Relaxed structures: EuMoO4Cl

One point defect at a time was put into EuMoO4Cl: O vacancy (site 3 of 3); Eu vacancy. The perfect cell has 28 atoms. Its lattice was held, and the atoms relaxed.

EuMoO4Cl (C2/m), spin-polarized, relaxed in PBEsol:
{"group": "C2/m", "cell": {"a": 10.413, "b": 7.381, "c": 6.878, "beta": 106.79}, "sites": [["Cl", "4i", 0.0099, 0, 0.771], ["Eu", "4i", 0.2268, 0, 0.1202], ["Mo", "4i", 0.1375, 0.5, 0.2629], ["O", "4i", 0.0382, 0.5, 0.8002], ["O", "4i", 0.2044, 0.5, 0.5269], ["O", "8j", 0.1985, 0.3125, 0.1519]]}

EuMoO4Cl (C2/m), spin-polarized, relaxed in r2SCAN:
{"group": "C2/m", "cell": {"a": 10.435, "b": 7.396, "c": 6.919, "beta": 106.89}, "sites": [["Cl", "4i", 0.0108, 0, 0.7671], ["Eu", "4i", 0.2254, 0, 0.1193], ["Mo", "4i", 0.136, 0.5, 0.2649], ["O", "4i", 0.0394, 0.5, 0.8026], ["O", "4i", 0.2008, 0.5, 0.5275], ["O", "8j", 0.1975, 0.3132, 0.1553]]}

A neutral O vacancy (site 3 of 3) in EuMoO4Cl (C2/m), 28-atom cell, spin-polarized, relaxed in PBEsol:
27
Lattice="0 -7.3811 0 -3.2284 3.6906 -6.5807 10.4129 0 -0.0137" pbc="T T T"
Eu -1.333 -3.807 -5.877
Eu 4.301 -0.207 -5.765
O -1.456 -1.463 -5.748
O 3.823 -2.464 -5.618
O 6.52 0.025 -5.41
O -1.26 1.246 -5.415
O 0.985 -2.941 -5.227
Cl 6.43 -4.096 -5.074
Mo 2.572 -3.56 -4.989
Mo -2.242 -0.124 -4.86
Cl 2.254 1.5 -4.858
O -1.272 -3.58 -3.517
O 4.552 -0.444 -3.365
O 2.867 -3.47 -3.286
O 8.173 -0.302 -3.138
Mo 9.397 -3.592 -1.808
Cl 0.572 0.084 -1.706
Mo 4.378 -0.244 -1.64
O 0.704 -3.516 -1.469
O 3.515 -6.136 -1.31
Cl 5.658 -3.905 -1.222
O 8.676 -5.053 -1.073
Eu 2.937 -3.834 -0.941
O 8.482 -2.318 -0.941
O 3.312 -1.47 -0.928
Eu 8.372 0.033 -0.866
O 5.92 -0.339 -0.679

A neutral O vacancy (site 3 of 3) in EuMoO4Cl (C2/m), 28-atom cell, spin-polarized, relaxed in r2SCAN:
27
Lattice="0 -7.3965 0 -3.2262 3.6982 -6.6117 10.4354 0 -0.0284" pbc="T T T"
Eu -1.34 -3.846 -5.897
O -1.463 -1.487 -5.777
Eu 4.311 -0.158 -5.793
O 3.815 -2.439 -5.659
O 6.557 0.014 -5.467
O -1.247 1.216 -5.404
O 1.001 -2.901 -5.247
Cl 6.4 -4.137 -5.09
Mo 2.58 -3.527 -5.007
Mo -2.243 -0.153 -4.877
Cl 2.226 1.529 -4.846
O -1.258 -3.582 -3.528
O 4.59 -0.482 -3.377
O 2.89 -3.429 -3.315
O 8.154 -0.349 -3.174
Mo 9.433 -3.59 -1.836
Mo 4.4 -0.271 -1.658
Cl 0.578 0.082 -1.745
O 0.715 -3.515 -1.48
O 3.548 -6.173 -1.347
Cl 5.696 -3.891 -1.288
O 8.707 -5.045 -1.099
O 8.524 -2.313 -0.973
Eu 2.963 -3.862 -0.947
O 3.327 -1.478 -0.93
Eu 8.376 0.05 -0.901
O 5.93 -0.35 -0.674

A neutral Eu vacancy in EuMoO4Cl (C2/m), 28-atom cell, spin-polarized, relaxed in PBEsol:
27
Lattice="0 -7.3811 0 -3.2284 3.6906 -6.5807 10.4129 0 -0.0137" pbc="T T T"
Cl 7.125 -3.691 -5.954
Eu 4.311 0 -5.857
O 3.854 -2.311 -5.735
O -1.404 -1.318 -5.716
O -1.404 1.318 -5.716
O 3.854 2.311 -5.735
O 1.344 -3.691 -5.416
Cl 1.573 0 -5.409
O 6.469 0 -5.239
Mo 2.98 -3.691 -4.938
Mo -2.191 0 -4.881
Cl 6.338 -3.691 -3.843
O -1.147 -3.691 -3.581
O 4.047 0 -3.625
O 3.107 -3.691 -3.188
O 8.586 0 -3.139
Mo -0.915 -3.691 -1.899
Mo 4.196 0 -1.863
Cl 5.779 -3.691 -1.656
O 0.822 -3.691 -1.562
O 5.942 0 -1.509
O 3.412 -5.918 -1.291
O 3.412 -1.463 -1.291
O 8.672 -5.09 -1.124
O 8.672 -2.291 -1.124
Eu 8.093 0 -0.967
Eu 2.935 -3.691 -0.854

A neutral Eu vacancy in EuMoO4Cl (C2/m), 28-atom cell, spin-polarized, relaxed in r2SCAN:
27
Lattice="0 -7.3965 0 -3.2262 3.6982 -6.6117 10.4354 0 -0.0284" pbc="T T T"
Cl 7.207 -3.698 -6.011
Eu 4.306 0 -5.899
O 3.855 -2.324 -5.763
O 3.855 2.324 -5.763
O -1.413 -1.314 -5.732
O -1.413 1.314 -5.732
O 1.337 -3.698 -5.41
Cl 1.54 0 -5.365
O 6.48 0 -5.275
Mo 2.974 -3.698 -4.956
Mo -2.206 0 -4.892
Cl 6.417 -3.698 -3.925
O -1.097 -3.698 -3.61
O 4.029 0 -3.647
O 3.121 -3.698 -3.209
O 8.578 0 -3.172
Mo -0.885 -3.698 -1.926
Mo 4.187 0 -1.892
Cl 5.812 -3.698 -1.695
O 0.853 -3.698 -1.575
O 5.932 0 -1.544
O 3.414 -5.936 -1.293
O 3.414 -1.46 -1.293
O 8.726 -5.099 -1.176
O 8.726 -2.297 -1.176
Eu 8.091 0 -0.98
Eu 2.96 -3.698 -0.84
